Relaxed structures: Ta4AlC3

The amount of La in Ta4AlC3 was varied, by putting it in place of one Ta atom (6-fold site) in cells of 48 and 16 atoms. In each cell the atoms and the lattice relaxed.

La substituting for Ta (6-fold site) in Ta4AlC3 (P63/mmc), 4.17% La, relaxed in r2SCAN:
{"group": "P31m", "cell": {"a": 5.449, "c": 24.39}, "sites": [["Al", "1a", 0, 0, 0.7452], ["Al", "2b", "1/3", "2/3", 0.7464], ["Al", "3c", 0, 0.3332, 0.2524], ["C", "1a", 0, 0, 0.1132], ["C", "1a", 0, 0, 0.3927], ["C", "2b", "1/3", "2/3", 0.112], ["C", "2b", "1/3", "2/3", 0.3926], ["C", "3c", 0, 0.3333, 0.6057], ["C", "3c", 0, 0.353, 0.8856], ["C", "3c", 0, 0.6446, 0.0064], ["C", "3c", 0, 0.6667, 0.4992], ["La", "1a", 0, 0, 0.9471], ["Ta", "1a", 0, 0, 0.5537], ["Ta", "2b", "1/3", "2/3", 0.5538], ["Ta", "2b", "1/3", "2/3", 0.9436], ["Ta", "3c", 0, 0.3327, 0.0598], ["Ta", "3c", 0, 0.3335, 0.4446], ["Ta", "3c", 0, 0.6655, 0.1615], ["Ta", "3c", 0, 0.6663, 0.6545], ["Ta", "3c", 0, 0.6666, 0.3439], ["Ta", "3c", 0, 0.6724, 0.8368]]}

La substituting for Ta (6-fold site) in Ta4AlC3 (P63/mmc), 4.17% La, relaxed in PBEsol:
{"group": "P31m", "cell": {"a": 5.422, "c": 24.282}, "sites": [["Al", "1a", 0, 0, 0.2546], ["Al", "2b", "1/3", "2/3", 0.2534], ["Al", "3c", 0, 0.3331, 0.7477], ["C", "1a", 0, 0, 0.6074], ["C", "1a", 0, 0, 0.8869], ["C", "2b", "1/3", "2/3", 0.6074], ["C", "2b", "1/3", "2/3", 0.8881], ["C", "3c", 0, 0.3333, 0.3942], ["C", "3c", 0, 0.3521, 0.1143], ["C", "3c", 0, 0.6455, 0.9939], ["C", "3c", 0, 0.6667, 0.5008], ["La", "1a", 0, 0, 0.053], ["Ta", "1a", 0, 0, 0.4463], ["Ta", "2b", "1/3", "2/3", 0.0561], ["Ta", "2b", "1/3", "2/3", 0.4463], ["Ta", "3c", 0, 0.3318, 0.9404], ["Ta", "3c", 0, 0.3335, 0.5553], ["Ta", "3c", 0, 0.6655, 0.8388], ["Ta", "3c", 0, 0.6663, 0.3456], ["Ta", "3c", 0, 0.6667, 0.656], ["Ta", "3c", 0, 0.6724, 0.1629]]}

La substituting for Ta (6-fold site) in Ta4AlC3 (P63/mmc), 4.17% La, relaxed in r2SCAN+SOC:
{"group": "P31m", "cell": {"a": 5.447, "c": 24.378}, "sites": [["Al", "1a", 0, 0, 0.7452], ["Al", "2b", "1/3", "2/3", 0.7464], ["Al", "3c", 0, 0.3332, 0.2524], ["C", "1a", 0, 0, 0.1132], ["C", "1a", 0, 0, 0.3927], ["C", "2b", "1/3", "2/3", 0.112], ["C", "2b", "1/3", "2/3", 0.3927], ["C", "3c", 0, 0.3332, 0.6057], ["C", "3c", 0, 0.3528, 0.8856], ["C", "3c", 0, 0.6444, 0.0064], ["C", "3c", 0, 0.6667, 0.4992], ["La", "1a", 0, 0, 0.9472], ["Ta", "1a", 0, 0, 0.5538], ["Ta", "2b", "1/3", "2/3", 0.5538], ["Ta", "2b", "1/3", "2/3", 0.9435], ["Ta", "3c", 0, 0.3327, 0.0598], ["Ta", "3c", 0, 0.3335, 0.4446], ["Ta", "3c", 0, 0.6655, 0.1615], ["Ta", "3c", 0, 0.6663, 0.6545], ["Ta", "3c", 0, 0.6666, 0.3439], ["Ta", "3c", 0, 0.6724, 0.8368]]}

La substituting for Ta (6-fold site) in Ta4AlC3 (P63/mmc), 4.17% La, relaxed in HSE06:
{"group": "P31m", "cell": {"a": 5.437, "c": 24.339}, "sites": [["Al", "1a", 0, 0, 0.7454], ["Al", "2b", "1/3", "2/3", 0.7466], ["Al", "3c", 0, 0.6668, 0.2523], ["C", "1a", 0, 0, 0.1128], ["C", "1a", 0, 0, 0.3928], ["C", "2b", "1/3", "2/3", 0.1117], ["C", "2b", "1/3", "2/3", 0.3928], ["C", "3c", 0, 0.3334, 0.4992], ["C", "3c", 0, 0.3552, 0.0061], ["C", "3c", 0, 0.6474, 0.886], ["C", "3c", 0, 0.6667, 0.6056], ["La", "1a", 0, 0, 0.9471], ["Ta", "1a", 0, 0, 0.5538], ["Ta", "2b", "1/3", "2/3", 0.5538], ["Ta", "2b", "1/3", "2/3", 0.9437], ["Ta", "3c", 0, 0.3277, 0.8373], ["Ta", "3c", 0, 0.3334, 0.3442], ["Ta", "3c", 0, 0.3336, 0.6543], ["Ta", "3c", 0, 0.3345, 0.1611], ["Ta", "3c", 0, 0.6664, 0.4446], ["Ta", "3c", 0, 0.6675, 0.0596]]}

La substituting for Ta (6-fold site) in Ta4AlC3 (P63/mmc), 12.5% La, relaxed in r2SCAN:
16
Lattice="3.1575 0 0 -1.5787 2.7345 0 0 0 25.1179" pbc="T T T"
La 0 1.823 1.362
C 1.579 0.911 3.309
Ta 0 0 4.375
Al 0 1.823 6.613
Ta 0 0 8.858
C 1.579 0.911 10.041
Ta 0 1.823 11.303
C 0 0 12.636
Ta 1.579 0.911 13.963
C 0 1.823 15.225
Ta 0 0 16.411
Al 1.579 0.911 18.633
Ta 0 0 20.815
C 0 1.823 22.026
Ta 1.579 0.911 23.382
C 0 0 24.551

La substituting for Ta (6-fold site) in Ta4AlC3 (P63/mmc), 12.5% La, relaxed in PBEsol:
16
Lattice="3.1401 0 0 -1.57 2.7194 0 0 0 24.9857" pbc="T T T"
La 0 1.813 1.344
C 1.57 0.906 3.27
Ta 0 0 4.338
Al 0 1.813 6.566
Ta 0 0 8.809
C 1.57 0.906 9.982
Ta 0 1.813 11.244
C 0 0 12.568
Ta 1.57 0.906 13.887
C 0 1.813 15.149
Ta 0 0 16.326
Al 1.57 0.906 18.544
Ta 0 0 20.723
C 0 1.813 21.922
Ta 1.57 0.906 23.264
C 0 0 24.444

La substituting for Ta (6-fold site) in Ta4AlC3 (P63/mmc), 12.5% La, relaxed in r2SCAN+SOC:
16
Lattice="3.1565 0 0 -1.5782 2.7336 0 0 0 25.1049" pbc="T T T"
La 0 1.822 1.358
C 1.578 0.911 3.308
Ta 0 0 4.373
Al 0 1.822 6.61
Ta 0 0 8.853
C 1.578 0.911 10.036
Ta 0 1.822 11.296
C 0 0 12.629
Ta 1.578 0.911 13.956
C 0 1.822 15.216
Ta 0 0 16.403
Al 1.578 0.911 18.625
Ta 0 0 20.805
C 0 1.822 22.015
Ta 1.578 0.911 23.368
C 0 0 24.539

La substituting for Ta (6-fold site) in Ta4AlC3 (P63/mmc), 12.5% La, relaxed in HSE06:
16
Lattice="3.1519 0 0 -1.5759 2.7296 0 0 0 25.0284" pbc="T T T"
La 0 1.82 1.355
C 1.576 0.91 3.274
Ta 0 0 4.341
Al 0 1.82 6.581
Ta 0 0 8.829
C 1.576 0.91 10.007
Ta 0 1.82 11.261
C 0 0 12.593
Ta 1.576 0.91 13.915
C 0 1.82 15.169
Ta 0 0 16.352
Al 1.576 0.91 18.573
Ta 0 0 20.748
C 0 1.82 21.96
Ta 1.576 0.91 23.306
C 0 0 24.478

La substituting for Ta (6-fold site) in Ta4AlC3 (P63/mmc), 12.5% La, relaxed in HISS:
16
Lattice="3.1427 0 0 -1.5714 2.7217 0 0 0 24.9869" pbc="T T T"
La 0 1.814 1.351
C 1.571 0.907 3.273
Ta 0 0 4.333
Al 0 1.814 6.574
Ta 0 0 8.819
C 1.571 0.907 9.998
Ta 0 1.814 11.245
C 0 0 12.572
Ta 1.571 0.907 13.892
C 0 1.814 15.138
Ta 0 0 16.321
Al 1.571 0.907 18.54
Ta 0 0 20.711
C 0 1.814 21.923
Ta 1.571 0.907 23.267
C 0 0 24.429
